Crystal record: ZnPbSi (P63/mmc)

This crystal was built from LiPbGe (P63mc; itself made from LiGaGe by substitution) by replacing Ge by Si, then replacing Li by Zn.

We optimised the atoms and lattice with plane-wave r2SCAN in our DFT code, keeping the symmetry. For comparison we relaxed it with PBEsol (our DFT code), the machine-learned potential MACE-MPA-0 and PBE (VASP).

Computing times, on virtual CPUs of a shared Intel Xeon (Granite Rapids) server
Method | k-points | One run
r2SCAN (our DFT code) | 9×9×6 | 70 s on 1 CPU
r2SCAN (VASP) | 9×9×6 | not given
PBEsol (our DFT code) | 9×9×6 | 29 s on 1 CPU
PBE (VASP) | 9×9×6 | not given
LAK (VASP) | 9×9×6 | not given
MACE-MPA-0 | n/a | under 1 s on 1 CPU
One run is the wall time to compute the 6-atom cell from scratch, at fixed geometry with those k-points, plus any analysis of its bands, orbitals and charges, which differs between methods.

A machine-learned potential finds that this structure, once disturbed, distorts and gains at least 184 meV per atom. The density of states is a broadened average over interpolated bands, and can be 20% or more from the value at the Fermi level itself.

data_ZnPbSi
_symmetry_space_group_name_H-M 'P63/mmc'
_symmetry_Int_Tables_number 194
_cell_length_a 5.015
_cell_length_b 5.015
_cell_length_c 5.928
_cell_angle_alpha 90
_cell_angle_beta 90
_cell_angle_gamma 120
loop_
_atom_site_label
_atom_site_fract_x
_atom_site_fract_y
_atom_site_fract_z
Zn1 0 0 0
Si1 0.3333 0.6667 0.25
Pb1 0.6667 0.3333 0.25

At 0 K, PBEsol finds it unstable against strain. In r2SCAN it is unstable against its elements.

Formation energy (eV/atom): r2SCAN gives 0.582, PBEsol gives 0.472, MACE-MPA-0 gives 0.483, PBE gives 0.489
Volume per atom (Å³): r2SCAN gives 21.52, PBEsol gives 20.86, MACE-MPA-0 gives 22.25, PBE gives 22.22
Density of states at E_F (states/eV per atom): r2SCAN gives 0.46, PBEsol gives 0.46, PBE gives 0.50
Highest phonon at Γ (cm⁻¹): PBEsol gives 182, MACE-MPA-0 gives 151

It has no band gap in r2SCAN, and the states at the Fermi level are mainly Si p, Pb p and Zn s.